Relaxed structures: Ba2VS4

One point defect at a time was put into Ba2VS4: S vacancy (site 1 of 3); S vacancy (site 2 of 3); Ba vacancy (11-fold site). The perfect cell has 28 atoms. Its lattice was held, and the atoms relaxed.

A neutral S vacancy (site 1 of 3) in Ba2VS4 (P21/m), 28-atom cell, spin-polarized, relaxed in r2SCAN:
27
Lattice="3.9522 0 8.4744 -6.8515 6.6889 0.0202 -6.8515 -6.6889 0.0202" pbc="T T T"
S -7.932 -1.672 0.43
Ba -8.982 1.424 0.418
Ba -2.13 1.921 0.398
V -5.501 -5.083 1.804
V -5.501 1.738 1.804
S -4.17 -3.367 2.2
S -4.17 0.023 2.2
S -11.054 -0.067 2.406
S -4.202 3.411 2.386
S -0.488 1.571 3.038
S -7.34 1.773 3.058
Ba -6.586 -1.672 3.55
Ba -6.546 5.017 3.854
Ba -3.088 -4.976 4.901
Ba -3.088 1.632 4.901
S -9.166 -1.672 5.376
S -2.393 -1.672 5.39
S -5.584 -3.368 6.123
S -5.584 0.023 6.123
S 1.318 0.037 6.416
S -5.534 3.307 6.436
V -4.153 5.017 6.544
V -4.264 -1.672 6.644
S -1.974 -5.27 8.092
Ba -7.567 -1.672 8.115
Ba -0.873 -1.672 8.092
S -1.974 1.926 8.092

A neutral S vacancy (site 1 of 3) in Ba2VS4 (P21/m), 28-atom cell, spin-polarized, relaxed in PBEsol:
27
Lattice="3.7084 0 8.3743 -6.5919 6.5314 0.096 -6.5919 -6.5314 0.096" pbc="T T T"
Ba -2.058 1.849 0.384
S -7.695 -1.633 0.476
Ba -8.65 1.417 0.48
V -5.285 -4.943 1.863
V -5.285 1.677 1.863
S -3.981 -3.25 2.299
S -3.981 -0.015 2.299
S -4.013 3.353 2.416
S -10.605 -0.087 2.512
S -0.489 1.56 3.042
S -7.081 1.705 3.138
Ba -6.456 -1.633 3.561
Ba -6.333 4.899 3.875
Ba -2.994 -4.904 4.936
Ba -2.994 1.638 4.936
S -8.89 -1.633 5.436
S -2.397 -1.633 5.384
S -5.501 -3.304 6.105
S -5.501 0.038 6.105
S 1.141 0.069 6.314
S -5.451 3.197 6.41
V -4.222 -1.633 6.623
V -4.087 4.899 6.629
S -1.908 -5.084 8.052
Ba -0.92 -1.633 8.08
S -1.908 1.818 8.052
Ba -7.422 -1.633 8.156

A neutral S vacancy (site 2 of 3) in Ba2VS4 (P21/m), 28-atom cell, spin-polarized, relaxed in r2SCAN:
27
Lattice="3.9522 0 8.4744 -6.8515 6.6889 0.0202 -6.8515 -6.6889 0.0202" pbc="T T T"
Ba -2.094 1.618 0.352
Ba -8.946 1.726 0.372
S -7.934 5.017 0.435
S -7.854 -1.672 0.65
V -5.485 -4.986 1.783
V -5.485 1.641 1.783
S -11.046 -0.031 2.238
S -4.195 3.375 2.218
S -4.146 -3.335 2.39
S -4.146 -0.009 2.39
S -0.473 1.653 3.032
S -7.325 1.692 3.053
Ba -6.568 5.017 3.491
Ba -6.599 -1.672 3.702
Ba -3.125 -5.252 4.854
Ba -3.125 1.908 4.854
S -9.311 -1.672 5.426
S 1.164 0.003 6.137
S -5.418 -3.388 6.17
S -5.418 0.044 6.17
S -5.688 3.341 6.157
V -4.342 5.017 6.689
V -4.329 -1.672 6.993
S -1.867 -4.927 8.041
S -1.867 1.583 8.041
Ba -7.704 -1.672 8.079
Ba -0.762 -1.672 8.239

A neutral S vacancy (site 2 of 3) in Ba2VS4 (P21/m), 28-atom cell, spin-polarized, relaxed in PBEsol:
27
Lattice="3.7084 0 8.3743 -6.5919 6.5314 0.096 -6.5919 -6.5314 0.096" pbc="T T T"
Ba -2.028 1.622 0.337
Ba -8.62 1.644 0.433
S -7.686 4.899 0.493
S -7.677 -1.633 0.667
V -5.27 -4.87 1.865
V -5.27 1.605 1.865
S -3.952 -3.228 2.448
S -10.628 -0.061 2.449
S -3.952 -0.038 2.448
S -4.036 3.327 2.353
S -0.487 1.62 3.028
S -7.079 1.646 3.124
Ba -6.465 4.899 3.528
Ba -6.448 -1.633 3.668
Ba -3.009 -5.082 4.919
Ba -3.009 1.817 4.919
S -9.021 -1.633 5.533
S -5.327 -3.338 6.12
S 1.001 0.027 6.053
S -5.327 0.072 6.12
S -5.591 3.239 6.149
V -4.283 4.899 6.676
V -4.177 -1.633 6.839
S -1.804 -4.835 8.031
S -1.804 1.569 8.031
Ba -7.425 -1.633 8.165
Ba -0.889 -1.633 8.211

A neutral Ba vacancy (11-fold site) in Ba2VS4 (P21/m), 28-atom cell, spin-polarized, relaxed in r2SCAN:
27
Lattice="3.9522 0 8.4744 -6.8515 6.6889 0.0202 -6.8515 -6.6889 0.0202" pbc="T T T"
S -7.904 -1.672 0.31
Ba -9.027 1.557 0.318
Ba -2.176 1.787 0.298
S -8.157 5.017 0.526
V -5.476 -4.992 1.82
V -5.476 1.648 1.82
S -11.081 0.01 2.315
S -4.23 3.335 2.295
S -4.24 -3.323 2.418
S -4.24 -0.021 2.418
S -7.335 1.644 3.003
S -0.483 1.701 2.983
Ba -6.748 -1.672 3.624
Ba -6.595 5.017 3.55
Ba -3.035 -5.114 4.928
Ba -3.035 1.77 4.928
S -2.437 -1.672 5.497
S -9.244 -1.672 5.562
S -5.447 -3.356 6.066
S -5.447 0.012 6.066
S 1.352 0.003 6.161
S -5.499 3.341 6.181
V -4.288 -1.672 6.646
V -4.179 5.017 6.819
S -1.854 -4.826 8.149
S -1.854 1.482 8.149
Ba -0.723 -1.672 8.156

A neutral Ba vacancy (11-fold site) in Ba2VS4 (P21/m), 28-atom cell, spin-polarized, relaxed in PBEsol:
27
Lattice="3.7084 0 8.3743 -6.5919 6.5314 0.096 -6.5919 -6.5314 0.096" pbc="T T T"
Ba -2.122 1.79 0.286
S -7.656 -1.633 0.414
Ba -8.714 1.476 0.382
S -7.836 4.899 0.534
V -5.245 -4.889 1.903
V -5.245 1.623 1.903
S -4.017 3.294 2.429
S -4.033 -3.212 2.49
S -4.033 -0.054 2.49
S -10.609 -0.028 2.525
S -0.513 1.637 2.955
S -7.105 1.629 3.051
Ba -6.473 4.899 3.527
Ba -6.585 -1.633 3.603
Ba -2.899 -4.942 4.99
Ba -2.899 1.676 4.99
S -2.365 -1.633 5.493
S -8.942 -1.633 5.715
S -5.383 -3.325 6.014
S 1.173 0.042 6.043
S -5.383 0.059 6.014
S -5.419 3.223 6.139
V -4.239 -1.633 6.625
V -4.186 4.899 6.748
S -1.832 -4.725 8.13
S -1.832 1.459 8.13
Ba -0.813 -1.633 8.176
